Relaxed structures: TiO2

In TiO2, one Ti atom in 8 was replaced by V, Pd or Sn. All runs used one cell of 24 atoms, in which the atoms and the lattice relaxed.

Pd substituting for Ti in TiO2 (Pnma), 1 in 8, relaxed in PBE (VASP):
24
Lattice="-5.6195 3.7506 -0.0931 5.6195 3.7506 0.0931 -0.1287 -3.7506 -9.2775" pbc="T T T"
O -2.718 0.938 -8.575
O 3.079 0.938 -8.476
Ti -2.965 -0.911 -8.073
Ti 2.655 -0.964 -7.979
O 1.055 -0.876 -7.236
O 1.055 2.751 -7.236
O -1.789 -0.93 -6.645
O -1.789 2.806 -6.645
Ti -0.193 -0.931 -5.847
Ti -0.193 2.806 -5.847
O 0.064 0.938 -5.368
O 0.132 4.688 -5.439
O -0.279 -0.942 -3.868
O -0.279 2.818 -3.868
Ti 0.134 4.688 -3.437
Ti -0.045 0.938 -3.346
O 1.798 4.688 -2.876
O 1.624 0.938 -2.657
O -1.099 4.688 -2.018
O -1.15 0.938 -1.884
Ti -2.753 4.688 -1.379
Pd 2.677 4.688 -1.108
O -3.093 2.867 -0.809
O 2.527 2.759 -0.716

Sn substituting for Ti in TiO2 (Pnma), 1 in 8, relaxed in PBE (VASP) (doubtful):
24
Lattice="-6.0363 3.8157 -0.0098 6.0363 3.8157 0.0098 -0.0148 -3.8157 -9.1363" pbc="T T T"
O -2.969 0.954 -8.367
O 3.053 0.954 -8.308
Ti 2.997 -0.992 -7.825
Ti -3.04 -0.916 -7.835
O 1.501 -0.99 -6.828
O -1.544 -0.925 -6.797
O -1.544 2.832 -6.797
O 1.501 2.898 -6.828
Ti -0.025 -0.95 -5.803
Ti -0.025 2.858 -5.803
O 0.078 0.954 -5.361
O -0.019 4.77 -5.361
O -0.109 -0.95 -3.843
O -0.109 2.858 -3.843
Ti 0.049 0.954 -3.353
Ti -0.045 4.77 -3.373
O 1.505 4.77 -2.517
O 1.627 0.954 -2.45
O -1.305 0.954 -2.19
O -1.482 4.77 -2.213
Ti -3.019 4.77 -1.273
Sn 3.009 4.77 -1.243
O 2.887 2.81 -0.709
O -3.149 2.913 -0.719
